Crystal record: Nb2CrCo3 (P63/mmc)

Nb2CrCo3 was derived from Nb2FeCo3 (P63/mmc) by replacing Fe by Cr.

Method
Structure relaxed by r2SCAN in the program VASP. Relaxed separately: PBEsol (VASP) and the machine-learned potential PET-OMat-S.

Computing times, on virtual CPUs of a shared Intel Xeon server
Method | k-points | One run
r2SCAN (VASP) | 8×8×4 | 2.5 min on 8 CPUs
PBEsol (VASP) | 8×8×4 | 2 min on 2 CPUs
PET-OMat-S | n/a | under 1 s on 1 CPU
One run is the wall time to compute the 12-atom cell from scratch, at fixed geometry with those k-points, plus any analysis of its bands, orbitals and charges, which differs between methods.

The properties listed below are for a state with no moment on Co or Cr. The density of states is a broadened average over interpolated bands, and can be 20% or more from the value at the Fermi level itself.

Structure
data_Nb2CrCo3
_symmetry_space_group_name_H-M 'P63/mmc'
_symmetry_Int_Tables_number 194
_cell_length_a 4.814
_cell_length_b 4.814
_cell_length_c 7.572
_cell_angle_alpha 90
_cell_angle_beta 90
_cell_angle_gamma 120
loop_
_atom_site_label
_atom_site_fract_x
_atom_site_fract_y
_atom_site_fract_z
Cr1 0 0 0
Co1 0.3406 0.1703 0.25
Nb1 0.3333 0.6667 0.0645

Properties
Property | Method and value
Formation energy (eV/atom) | r2SCAN gives −0.006, PBEsol gives −0.203, PET-OMat-S gives −0.153
Volume per atom (Å³) | r2SCAN gives 12.66, PBEsol gives 12.46, PET-OMat-S gives 12.95
Bulk modulus (GPa) | PET-OMat-S gives 201
Density of states within 0.4 eV of E_F (states/eV per atom) | r2SCAN gives 1.14, PBEsol gives 1.24

It has no band gap in r2SCAN, and the states at the Fermi level are mainly Co d and Nb d.

Stability
At 0 K, PET-OMat-S finds no imaginary vibration in a supercell of 48 atoms.